Relaxed structures: LiCuGa2Se4

In LiCuGa2Se4, one Ga atom in 8 (site 2 of 2) was replaced by Si, Ge or Sn. All runs used one cell of 32 atoms, in which the atoms and the lattice relaxed.

Si substituting for Ga (site 2 of 2) in LiCuGa2Se4 (I-4), 1 in 8, relaxed in r2SCAN (VASP):
{"group": "I-4", "cell": {"a": 8.086, "c": 22.102}, "sites": [["Cu", "4e", 0, 0, 0.2515], ["Cu", "4f", 0, 0.5, 0.0011], ["Ga", "2a", 0, 0, 0], ["Ga", "2c", 0, 0.5, 0.25], ["Ga", "2d", 0, 0.5, 0.75], ["Ga", "8g", 0.2459, 0.7516, 0.8745], ["Li", "8g", 0.2475, 0.75, 0.6248], ["Se", "8g", 0.0036, 0.7516, 0.8102], ["Se", "8g", 0.0052, 0.2488, 0.0616], ["Se", "8g", 0.0077, 0.7492, 0.3119], ["Se", "8g", 0.0095, 0.254, 0.5602], ["Si", "2b", 0, 0, 0.5]]}

Si substituting for Ga (site 2 of 2) in LiCuGa2Se4 (I-4), 1 in 8, relaxed in PBEsol (GPAW):
{"group": "I-4", "cell": {"a": 8.06, "c": 22.142}, "sites": [["Cu", "4e", 0, 0, 0.251], ["Cu", "4f", 0, 0.5, 0.0016], ["Ga", "2a", 0, 0, 0], ["Ga", "2c", 0, 0.5, 0.25], ["Ga", "2d", 0, 0.5, 0.75], ["Ga", "8g", 0.2461, 0.7519, 0.8743], ["Li", "8g", 0.2459, 0.7509, 0.6241], ["Se", "8g", 0.0013, 0.7538, 0.8102], ["Se", "8g", 0.0035, 0.2512, 0.0615], ["Se", "8g", 0.006, 0.7521, 0.3115], ["Se", "8g", 0.0094, 0.2548, 0.5591], ["Si", "2b", 0, 0, 0.5]]}

Si substituting for Ga (site 2 of 2) in LiCuGa2Se4 (I-4), 1 in 8, relaxed in optB88-vdW (CP2K):
{"group": "I-4", "cell": {"a": 8.177, "c": 22.513}, "sites": [["Cu", "4e", 0, 0, 0.2506], ["Cu", "4f", 0, 0.5, 0.0019], ["Ga", "2a", 0, 0, 0], ["Ga", "2c", 0, 0.5, 0.25], ["Ga", "2d", 0, 0.5, 0.75], ["Ga", "8g", 0.2464, 0.7513, 0.8745], ["Li", "8g", 0.2471, 0.7506, 0.6246], ["Se", "8g", 0.0001, 0.7523, 0.811], ["Se", "8g", 0.0019, 0.2499, 0.0622], ["Se", "8g", 0.0044, 0.7512, 0.3121], ["Se", "8g", 0.0063, 0.2538, 0.5602], ["Si", "2b", 0, 0, 0.5]]}

Ge substituting for Ga (site 2 of 2) in LiCuGa2Se4 (I-4), 1 in 8, relaxed in r2SCAN (VASP):
{"group": "I-4", "cell": {"a": 8.1, "c": 22.158}, "sites": [["Cu", "4e", 0, 0, 0.2526], ["Cu", "4f", 0, 0.5, 0.0008], ["Ga", "2a", 0, 0, 0], ["Ga", "2c", 0, 0.5, 0.25], ["Ga", "2d", 0, 0.5, 0.75], ["Ga", "8g", 0.2438, 0.7521, 0.8738], ["Ge", "2b", 0, 0, 0.5], ["Li", "8g", 0.2498, 0.7499, 0.1252], ["Se", "8g", 0.003, 0.7529, 0.8093], ["Se", "8g", 0.0064, 0.2486, 0.0615], ["Se", "8g", 0.0084, 0.2625, 0.5631], ["Se", "8g", 0.0087, 0.7482, 0.3121]]}

Ge substituting for Ga (site 2 of 2) in LiCuGa2Se4 (I-4), 1 in 8, relaxed in PBEsol (GPAW):
{"group": "I-4", "cell": {"a": 8.074, "c": 22.192}, "sites": [["Cu", "4e", 0, 0, 0.2523], ["Cu", "4f", 0, 0.5, 0.0018], ["Ga", "2a", 0, 0, 0], ["Ga", "2c", 0, 0.5, 0.25], ["Ga", "2d", 0, 0.5, 0.75], ["Ga", "8g", 0.244, 0.7518, 0.8739], ["Ge", "2b", 0, 0, 0.5], ["Li", "8g", 0.2494, 0.7502, 0.6253], ["Se", "8g", 0.0015, 0.7551, 0.8092], ["Se", "8g", 0.0046, 0.2509, 0.0615], ["Se", "8g", 0.007, 0.2636, 0.5621], ["Se", "8g", 0.0074, 0.751, 0.3118]]}

Ge substituting for Ga (site 2 of 2) in LiCuGa2Se4 (I-4), 1 in 8, relaxed in optB88-vdW (CP2K):
{"group": "I-4", "cell": {"a": 8.197, "c": 22.567}, "sites": [["Cu", "4e", 0, 0, 0.2529], ["Cu", "4f", 0, 0.5, 0.0016], ["Ga", "2a", 0, 0, 0], ["Ga", "2c", 0, 0.5, 0.25], ["Ga", "2d", 0, 0.5, 0.75], ["Ga", "8g", 0.244, 0.754, 0.873], ["Ge", "2b", 0, 0, 0.5], ["Li", "8g", 0.2483, 0.7485, 0.625], ["Se", "8g", 0.0004, 0.2454, 0.8094], ["Se", "8g", 0.0023, 0.2495, 0.0622], ["Se", "8g", 0.0044, 0.7492, 0.3127], ["Se", "8g", 0.0076, 0.2639, 0.5637]]}

Sn substituting for Ga (site 2 of 2) in LiCuGa2Se4 (I-4), 1 in 8, relaxed in r2SCAN (VASP):
{"group": "I-4", "cell": {"a": 8.127, "c": 22.327}, "sites": [["Cu", "4e", 0, 0, 0.2553], ["Cu", "4f", 0, 0.5, 0.0027], ["Ga", "2a", 0, 0, 0], ["Ga", "2c", 0, 0.5, 0.25], ["Ga", "2d", 0, 0.5, 0.75], ["Ga", "8g", 0.2391, 0.7545, 0.8725], ["Li", "8g", 0.2479, 0.7513, 0.1273], ["Se", "8g", 0.0022, 0.7559, 0.8071], ["Se", "8g", 0.0066, 0.2477, 0.0617], ["Se", "8g", 0.0081, 0.2755, 0.5674], ["Se", "8g", 0.011, 0.7461, 0.3127], ["Sn", "2b", 0, 0, 0.5]]}

Sn substituting for Ga (site 2 of 2) in LiCuGa2Se4 (I-4), 1 in 8, relaxed in PBEsol (GPAW):
{"group": "I-4", "cell": {"a": 8.102, "c": 22.341}, "sites": [["Cu", "4e", 0, 0, 0.2551], ["Cu", "4f", 0, 0.5, 0.0032], ["Ga", "2a", 0, 0, 0], ["Ga", "2c", 0, 0.5, 0.25], ["Ga", "2d", 0, 0.5, 0.75], ["Ga", "8g", 0.2398, 0.7541, 0.8727], ["Li", "8g", 0.2472, 0.7516, 0.1269], ["Se", "8g", 0.0009, 0.7581, 0.807], ["Se", "8g", 0.0055, 0.2502, 0.0615], ["Se", "8g", 0.0064, 0.2768, 0.5665], ["Se", "8g", 0.0091, 0.7488, 0.3125], ["Sn", "2b", 0, 0, 0.5]]}

Sn substituting for Ga (site 2 of 2) in LiCuGa2Se4 (I-4), 1 in 8, relaxed in optB88-vdW (CP2K):
{"group": "I-4", "cell": {"a": 8.227, "c": 22.726}, "sites": [["Cu", "4e", 0, 0, 0.2551], ["Cu", "4f", 0, 0.5, 0.0025], ["Ga", "2a", 0, 0, 0], ["Ga", "2c", 0, 0.5, 0.25], ["Ga", "2d", 0, 0.5, 0.75], ["Ga", "8g", 0.2416, 0.7554, 0.8723], ["Li", "8g", 0.2462, 0.247, 0.8729], ["Se", "8g", 0.0008, 0.7574, 0.8075], ["Se", "8g", 0.0031, 0.2494, 0.062], ["Se", "8g", 0.0057, 0.2761, 0.5681], ["Se", "8g", 0.0057, 0.7475, 0.3131], ["Sn", "2b", 0, 0, 0.5]]}
